Relaxed structures: Ca2LaAg2Ge2

The outermost plane of Ag on both faces of a (11-20) film of Ca2LaAg2Ge2 was replaced by Li, Cu or Au. The film has 35 atoms in its cell. They relaxed, at the in-plane lattice that an earlier step gave it.

A (11-20) film of Ca2LaAg2Ge2, about 11 Å thick (on the ordered crystal's own axes), relaxed in PBEsol:
35
Lattice="9.5766 -0.0001 0 -2.1738 7.5979 0 0 0 22.1254" pbc="T T F"
Ca 4.957 2.578 6.222
Ca 2.446 5.02 6.222
Ge 1.742 2.13 6.412
Ge 5.661 5.468 6.412
Ag 7.33 0.397 6.553
Ag 0.073 7.201 6.553
La -1.087 3.799 6.785
Ge 6.824 1.914 8.687
Ge 0.579 5.684 8.687
La 0 0 8.833
Ca 3.424 1.049 8.813
Ag 1.27 3.142 8.783
Ag 6.133 4.456 8.783
Ca 3.979 6.549 8.813
Ag 7.293 0.699 11.063
Ge 1.552 1.86 11.063
Ca 5.119 2.804 11.063
La -1.087 3.799 11.063
Ca 2.284 4.794 11.063
Ge 5.851 5.738 11.063
Ag 0.11 6.899 11.063
La 0 0 13.292
Ca 3.424 1.049 13.312
Ag 1.27 3.142 13.343
Ag 6.133 4.456 13.343
Ca 3.979 6.549 13.312
Ge 6.824 1.914 13.438
Ge 0.579 5.684 13.438
La -1.087 3.799 15.34
Ag 7.33 0.397 15.573
Ag 0.073 7.201 15.573
Ge 1.742 2.13 15.713
Ge 5.661 5.468 15.713
Ca 4.957 2.578 15.903
Ca 2.446 5.02 15.903

A (11-20) film of Ca2LaAg2Ge2, about 11 Å thick (on the ordered crystal's own axes), with Li for the outermost Ag, relaxed in PBEsol:
35
Lattice="9.5766 -0.0001 0 -2.1738 7.5979 0 0 0 22.6809" pbc="T T F"
Li 8.157 0.518 6.456
Li -0.755 7.079 6.456
Ca 5.079 2.744 6.576
Ca 2.324 4.854 6.576
Ge 1.45 2.05 6.732
Ge 5.953 5.548 6.732
La -1.087 3.799 7.283
Ca 3.345 1.008 8.837
Ca 4.058 6.59 8.837
Ge 6.824 1.842 8.943
Ge 0.579 5.756 8.943
Ag 1.382 3.23 9.121
Ag 6.021 4.368 9.121
La 0 0 9.346
Ag 7.113 0.602 11.34
Ge 1.66 1.929 11.34
Ca 4.959 2.646 11.34
La -1.087 3.799 11.34
Ca 2.444 4.952 11.34
Ge 5.742 5.669 11.34
Ag 0.29 6.996 11.34
La 0 0 13.335
Ag 1.382 3.23 13.56
Ag 6.021 4.368 13.56
Ge 6.824 1.842 13.738
Ge 0.579 5.756 13.738
Ca 3.345 1.008 13.844
Ca 4.058 6.59 13.844
La -1.087 3.799 15.398
Ge 1.45 2.05 15.949
Ge 5.953 5.548 15.949
Ca 5.079 2.744 16.105
Ca 2.324 4.854 16.105
Li 8.157 0.518 16.225
Li -0.755 7.079 16.225

A (11-20) film of Ca2LaAg2Ge2, about 11 Å thick (on the ordered crystal's own axes), with Cu for the outermost Ag, relaxed in PBEsol:
35
Lattice="9.5766 -0.0001 0 -2.1738 7.5979 0 0 0 22.6809" pbc="T T F"
Ca 4.97 2.61 6.578
Ca 2.433 4.988 6.578
Ge 1.804 2.006 6.743
Ge 5.599 5.592 6.743
Cu 7.263 0.327 7.09
La -1.087 3.799 7.067
Cu 0.14 7.271 7.09
Ge 6.846 1.888 8.924
Ge 0.557 5.71 8.924
La 0 0 9.015
Ag 1.249 3.145 9.046
Ag 6.154 4.453 9.046
Ca 3.444 1.066 9.186
Ca 3.959 6.532 9.186
Ag 7.365 0.727 11.34
Ge 1.471 1.845 11.34
Ca 5.186 2.842 11.34
La -1.087 3.799 11.34
Ca 2.217 4.755 11.34
Ge 5.932 5.753 11.34
Ag 0.037 6.871 11.34
Ca 3.444 1.066 13.495
Ca 3.959 6.532 13.495
Ag 1.249 3.145 13.635
Ag 6.154 4.453 13.635
La 0 0 13.666
Ge 6.846 1.888 13.757
Ge 0.557 5.71 13.757
Cu 7.263 0.327 15.591
La -1.087 3.799 15.614
Cu 0.14 7.271 15.591
Ge 1.804 2.006 15.938
Ge 5.599 5.592 15.938
Ca 4.97 2.61 16.103
Ca 2.433 4.988 16.103

A (11-20) film of Ca2LaAg2Ge2, about 11 Å thick (on the ordered crystal's own axes), with Au for the outermost Ag, relaxed in PBEsol:
35
Lattice="9.5766 -0.0001 0 -2.1738 7.5979 0 0 0 22.6809" pbc="T T F"
Ca 4.976 2.552 6.505
Ca 2.427 5.046 6.505
Ge 1.78 2.104 6.665
Ge 5.623 5.493 6.665
Au 7.252 0.378 6.946
Au 0.151 7.22 6.946
La -1.087 3.799 7.063
La 0 0 9.029
Ge 6.815 1.958 9.001
Ag 1.27 3.103 9.041
Ag 6.133 4.495 9.041
Ge 0.587 5.639 9.001
Ca 3.448 1.05 9.139
Ca 3.955 6.548 9.139
Ag 7.317 0.719 11.34
Ge 1.528 1.83 11.34
Ca 5.128 2.851 11.34
La -1.087 3.799 11.34
Ca 2.274 4.747 11.34
Ge 5.875 5.768 11.34
Ag 0.086 6.879 11.34
Ca 3.448 1.05 13.542
Ca 3.955 6.548 13.542
Ag 1.27 3.103 13.639
Ag 6.133 4.495 13.639
La 0 0 13.652
Ge 6.815 1.958 13.68
Ge 0.587 5.639 13.68
La -1.087 3.799 15.618
Au 7.252 0.378 15.735
Au 0.151 7.22 15.735
Ge 1.78 2.104 16.016
Ge 5.623 5.493 16.016
Ca 4.976 2.552 16.176
Ca 2.427 5.046 16.176
